Relaxed structures: Ag3Cu2Al3

In Ag3Cu2Al3, one Al atom in 12 (next to 9 Al and 3 Cu) was replaced by Zn, Ga or Hg. All runs used one cell of 32 atoms, in which the atoms and the lattice relaxed.

Ag3Cu2Al3 (R3m), relaxed in r2SCAN:
{"group": "R3m", "cell": {"a": 2.846, "c": 52.53}, "sites": [["Ag", "3a", 0, 0, 0.4986], ["Ag", "3a", 0, 0, 0.7507], ["Ag", "3a", 0, 0, 0.8779], ["Al", "3a", 0, 0, 0.3746], ["Al", "3a", 0, 0, 0.6223], ["Al", "3a", 0, 0, 0.9986], ["Cu", "3a", 0, 0, 0.1249], ["Cu", "3a", 0, 0, 0.2524]]}

Ag3Cu2Al3 (R3m), relaxed in PBEsol:
{"group": "R3m", "cell": {"a": 2.834, "c": 52.212}, "sites": [["Ag", "3a", 0, 0, 0.4987], ["Ag", "3a", 0, 0, 0.7512], ["Ag", "3a", 0, 0, 0.8774], ["Al", "3a", 0, 0, 0.3754], ["Al", "3a", 0, 0, 0.6217], ["Al", "3a", 0, 0, 0.9986], ["Cu", "3a", 0, 0, 0.1253], ["Cu", "3a", 0, 0, 0.2516]]}

Zn substituting for Al (next to 9 Al and 3 Cu) in Ag3Cu2Al3 (R3m), 1 in 12, relaxed in r2SCAN:
{"group": "R3m", "cell": {"a": 5.691, "c": 52.441}, "sites": [["Ag", "3a", 0, 0, 0.2505], ["Ag", "3a", 0, 0, 0.3784], ["Ag", "3a", 0, 0, 0.9984], ["Ag", "9b", 0.0001, 0.5001, 0.9987], ["Ag", "9b", 0.1667, 0.3333, 0.5839], ["Ag", "9b", 0.1667, 0.3335, 0.7113], ["Al", "3a", 0, 0, 0.4985], ["Al", "3a", 0, 0, 0.8746], ["Al", "9b", 0.0006, 0.5003, 0.122], ["Al", "9b", 0.1667, 0.3334, 0.8318], ["Al", "9b", 0.1668, 0.3336, 0.2079], ["Cu", "3a", 0, 0, 0.6248], ["Cu", "3a", 0, 0, 0.7524], ["Cu", "9b", 0.0048, 0.5024, 0.7525], ["Cu", "9b", 0.1676, 0.3352, 0.9581], ["Zn", "3a", 0, 0, 0.1234]]}

Zn substituting for Al (next to 9 Al and 3 Cu) in Ag3Cu2Al3 (R3m), 1 in 12, relaxed in PBEsol:
{"group": "R3m", "cell": {"a": 5.669, "c": 52.075}, "sites": [["Ag", "3a", 0, 0, 0.0014], ["Ag", "3a", 0, 0, 0.622], ["Ag", "3a", 0, 0, 0.749], ["Ag", "9b", 0.0001, 0.5001, 0.6225], ["Ag", "9b", 0.1667, 0.3333, 0.0823], ["Ag", "9b", 0.1668, 0.3336, 0.3345], ["Al", "3a", 0, 0, 0.1247], ["Al", "3a", 0, 0, 0.5015], ["Al", "9b", 0.0001, 0.5, 0.5015], ["Al", "9b", 0.0002, 0.5001, 0.1248], ["Al", "9b", 0.167, 0.334, 0.2118], ["Cu", "3a", 0, 0, 0.2483], ["Cu", "3a", 0, 0, 0.3748], ["Cu", "9b", 0.0012, 0.5006, 0.3749], ["Cu", "9b", 0.1697, 0.3393, 0.5815], ["Zn", "3a", 0, 0, 0.877]]}

Ga substituting for Al (next to 9 Al and 3 Cu) in Ag3Cu2Al3 (R3m), 1 in 12, relaxed in r2SCAN:
{"group": "R3m", "cell": {"a": 5.694, "c": 52.507}, "sites": [["Ag", "3a", 0, 0, 0.0013], ["Ag", "3a", 0, 0, 0.6226], ["Ag", "3a", 0, 0, 0.7492], ["Ag", "9b", 0.0001, 0.5, 0.6219], ["Ag", "9b", 0.0002, 0.5001, 0.0015], ["Ag", "9b", 0.1667, 0.3334, 0.0827], ["Al", "3a", 0, 0, 0.1253], ["Al", "3a", 0, 0, 0.5015], ["Al", "9b", 0.0005, 0.5002, 0.8776], ["Al", "9b", 0.1667, 0.3334, 0.4587], ["Al", "9b", 0.167, 0.334, 0.8347], ["Cu", "3a", 0, 0, 0.2474], ["Cu", "3a", 0, 0, 0.3751], ["Cu", "9b", 0.0071, 0.5035, 0.2477], ["Cu", "9b", 0.1677, 0.3354, 0.7084], ["Ga", "3a", 0, 0, 0.8777]]}

Ga substituting for Al (next to 9 Al and 3 Cu) in Ag3Cu2Al3 (R3m), 1 in 12, relaxed in PBEsol:
{"group": "R3m", "cell": {"a": 5.668, "c": 52.22}, "sites": [["Ag", "3a", 0, 0, 0.2514], ["Ag", "3a", 0, 0, 0.377], ["Ag", "3a", 0, 0, 0.9989], ["Ag", "9b", 0, 0.5, 0.2512], ["Ag", "9b", 0.1667, 0.3334, 0.7109], ["Ag", "9b", 0.1668, 0.3336, 0.332], ["Al", "3a", 0, 0, 0.4985], ["Al", "3a", 0, 0, 0.8754], ["Al", "9b", 0, 0.5, 0.8754], ["Al", "9b", 0.0004, 0.5002, 0.4987], ["Al", "9b", 0.1668, 0.3337, 0.4551], ["Cu", "3a", 0, 0, 0.6253], ["Cu", "3a", 0, 0, 0.7518], ["Cu", "9b", 0.0016, 0.5008, 0.6253], ["Cu", "9b", 0.1697, 0.3394, 0.0848], ["Ga", "3a", 0, 0, 0.1216]]}

Hg substituting for Al (next to 9 Al and 3 Cu) in Ag3Cu2Al3 (R3m), 1 in 12, relaxed in r2SCAN (doubtful: two programs disagree under PBEsol):
{"group": "R3m", "cell": {"a": 5.731, "c": 52.553}, "sites": [["Ag", "3a", 0, 0, 0.2516], ["Ag", "3a", 0, 0, 0.3756], ["Ag", "3a", 0, 0, 0.9993], ["Ag", "9b", 0.0004, 0.5002, 0.2507], ["Ag", "9b", 0.0004, 0.5002, 0.3781], ["Ag", "9b", 0.1673, 0.3347, 0.3313], ["Al", "3a", 0, 0, 0.4988], ["Al", "3a", 0, 0, 0.8757], ["Al", "9b", 0.0002, 0.5001, 0.8751], ["Al", "9b", 0.006, 0.503, 0.4997], ["Al", "9b", 0.1668, 0.3336, 0.4555], ["Cu", "3a", 0, 0, 0.6246], ["Cu", "3a", 0, 0, 0.7525], ["Cu", "9b", 0.0104, 0.5052, 0.625], ["Cu", "9b", 0.1812, 0.3625, 0.0843], ["Hg", "3a", 0, 0, 0.1226]]}

Hg substituting for Al (next to 9 Al and 3 Cu) in Ag3Cu2Al3 (R3m), 1 in 12, relaxed in PBEsol (doubtful: two programs disagree under PBEsol):
{"group": "R3m", "cell": {"a": 5.701, "c": 52.248}, "sites": [["Ag", "3a", 0, 0, 0.2517], ["Ag", "3a", 0, 0, 0.3755], ["Ag", "3a", 0, 0, 0.9991], ["Ag", "9b", 0.0003, 0.5002, 0.3775], ["Ag", "9b", 0.0004, 0.5002, 0.2513], ["Ag", "9b", 0.1673, 0.3346, 0.3316], ["Al", "3a", 0, 0, 0.4987], ["Al", "3a", 0, 0, 0.8765], ["Al", "9b", 0.0063, 0.5031, 0.4998], ["Al", "9b", 0.1667, 0.3334, 0.4548], ["Al", "9b", 0.1669, 0.3338, 0.2091], ["Cu", "3a", 0, 0, 0.625], ["Cu", "3a", 0, 0, 0.7517], ["Cu", "9b", 0.0053, 0.5027, 0.6253], ["Cu", "9b", 0.1789, 0.3578, 0.0837], ["Hg", "3a", 0, 0, 0.1226]]}
